Relaxed structures: Ca2Mg6Y

Films of Ca2Mg6Y were cut with (10-10) or (11-20) faces. Each has the bulk's composition, and bare surfaces. Indices refer to the conventional cell of the ordered crystal (P6/mmm). On the hexagonal axes of the simpler crystal in which Ca and Y aren't told apart, (10-10) is of the type {11-20} and (11-20) is of the type {10-10}. The in-plane lattice was held at the bulk's, and all atoms relaxed.

The (10-10) surface of Ca2Mg6Y (P6/mmm), 7.9 Å film, relaxed in r2SCAN:
9
Lattice="3.4803 0 0 0 9.1424 0 0 0 18.2469" pbc="T T F"
Ca 0 0 6.523
Mg 1.74 3.063 6.601
Mg 1.74 6.079 6.601
Mg 1.74 1.53 9.123
Y 0 4.571 9.123
Mg 1.74 7.612 9.123
Mg 1.74 3.063 11.646
Mg 1.74 6.079 11.646
Ca 0 0 11.724

The (10-10) surface of Ca2Mg6Y (P6/mmm), 7.9 Å film, relaxed in PBEsol:
9
Lattice="3.4143 0 0 0 9.0878 0 0 0 18.2469" pbc="T T F"
Ca 0 0 6.535
Mg 1.707 3.042 6.611
Mg 1.707 6.045 6.611
Mg 1.707 1.522 9.123
Y 0 4.544 9.123
Mg 1.707 7.566 9.123
Mg 1.707 3.042 11.636
Mg 1.707 6.045 11.636
Ca 0 0 11.712

The (11-20) surface of Ca2Mg6Y (P6/mmm), 13.6 Å film, relaxed in r2SCAN:
27
Lattice="3.4803 0 0 0 15.8351 0 0 0 25.1868" pbc="T T F"
Mg 1.74 0 6.529
Mg 1.74 5.696 6.52
Mg 1.74 10.139 6.52
Ca 0 2.74 7.971
Ca 0 13.096 7.971
Y 0 7.918 8.246
Mg 1.74 0 9.58
Mg 1.74 5.291 9.561
Mg 1.74 10.544 9.561
Mg 1.74 2.598 11.067
Mg 1.74 7.918 11.094
Mg 1.74 13.237 11.067
Y 0 0 12.593
Ca 0 5.254 12.593
Ca 0 10.581 12.593
Mg 1.74 2.598 14.12
Mg 1.74 7.918 14.093
Mg 1.74 13.237 14.12
Mg 1.74 0 15.607
Mg 1.74 5.291 15.625
Mg 1.74 10.544 15.625
Y 0 7.918 16.941
Ca 0 2.74 17.216
Ca 0 13.096 17.216
Mg 1.74 0 18.657
Mg 1.74 5.696 18.667
Mg 1.74 10.139 18.667

The (11-20) surface of Ca2Mg6Y (P6/mmm), 13.6 Å film, relaxed in PBEsol:
27
Lattice="3.4143 0 0 0 15.7406 0 0 0 25.1868" pbc="T T F"
Mg 1.707 0 6.543
Mg 1.707 5.689 6.529
Mg 1.707 10.052 6.529
Ca 0 2.724 7.986
Ca 0 13.017 7.986
Y 0 7.87 8.271
Mg 1.707 0 9.591
Mg 1.707 5.257 9.573
Mg 1.707 10.483 9.573
Mg 1.707 2.582 11.072
Mg 1.707 7.87 11.1
Mg 1.707 13.159 11.072
Y 0 0 12.593
Ca 0 5.216 12.593
Ca 0 10.525 12.593
Mg 1.707 2.582 14.115
Mg 1.707 7.87 14.087
Mg 1.707 13.159 14.115
Mg 1.707 0 15.596
Mg 1.707 5.257 15.614
Mg 1.707 10.483 15.614
Y 0 7.87 16.916
Ca 0 2.724 17.201
Ca 0 13.017 17.201
Mg 1.707 0 18.644
Mg 1.707 5.689 18.658
Mg 1.707 10.052 18.658
